Relaxed structures: NiGe

Films of NiGe were cut with (001) or (100) faces. Each has the bulk's composition, and bare surfaces. The in-plane lattice was held at the bulk's, and all atoms relaxed.

NiGe (Pnma), relaxed in WC (SIESTA):
{"group": "Pnma", "cell": {"a": 5.354, "b": 3.453, "c": 5.773}, "sites": [["Ge", "4c", 0.1864, 0.25, 0.4125], ["Ni", "4c", 0.0074, 0.25, 0.8122]]}

The (001) surface of NiGe (Pnma), 8.5 Å film, relaxed in LDA (VASP):
12
Lattice="5.2725 0 0 0 3.4076 0 0 0 20.5343" pbc="T T F"
Ge 4.237 2.556 6.565
Ni 2.756 0.852 7.224
Ni 0.011 0.852 7.751
Ge 1.582 2.556 8.246
Ge 3.663 0.852 9.388
Ni 5.24 2.556 9.928
Ni 2.604 2.556 10.606
Ge 1.027 0.852 11.146
Ge 4.218 2.556 12.289
Ni 2.647 0.852 12.783
Ni 0.12 0.852 13.31
Ge 1.6 2.556 13.97

The (001) surface of NiGe (Pnma), 8.5 Å film, relaxed in WC (SIESTA):
12
Lattice="5.3594 0 0 0 3.4512 0 0 0 20.5343" pbc="T T F"
Ge 4.342 2.588 6.519
Ni 2.8 0.863 7.165
Ni 0.009 0.863 7.757
Ge 1.63 2.588 8.234
Ge 3.684 0.863 9.376
Ni 5.312 2.588 9.904
Ni 2.632 2.588 10.63
Ge 1.004 0.863 11.158
Ge 4.31 2.588 12.3
Ni 2.688 0.863 12.777
Ni 0.12 0.863 13.369
Ge 1.663 2.588 14.016

The (100) surface of NiGe (Pnma), 7.9 Å film, relaxed in WC (SIESTA):
12
Lattice="3.4512 0 0 0 5.7685 0 0 0 20.2768" pbc="T T F"
Ge 2.588 3.463 6.516
Ni 2.588 1.098 7.446
Ni 0.863 4.786 7.554
Ge 0.863 2.372 8.366
Ge 2.588 5.266 9.159
Ni 2.588 1.847 10.097
Ni 0.863 3.921 10.18
Ge 0.863 0.503 11.117
Ge 2.588 3.397 11.911
Ni 2.588 0.983 12.722
Ni 0.863 4.671 12.831
Ge 0.863 2.305 13.761
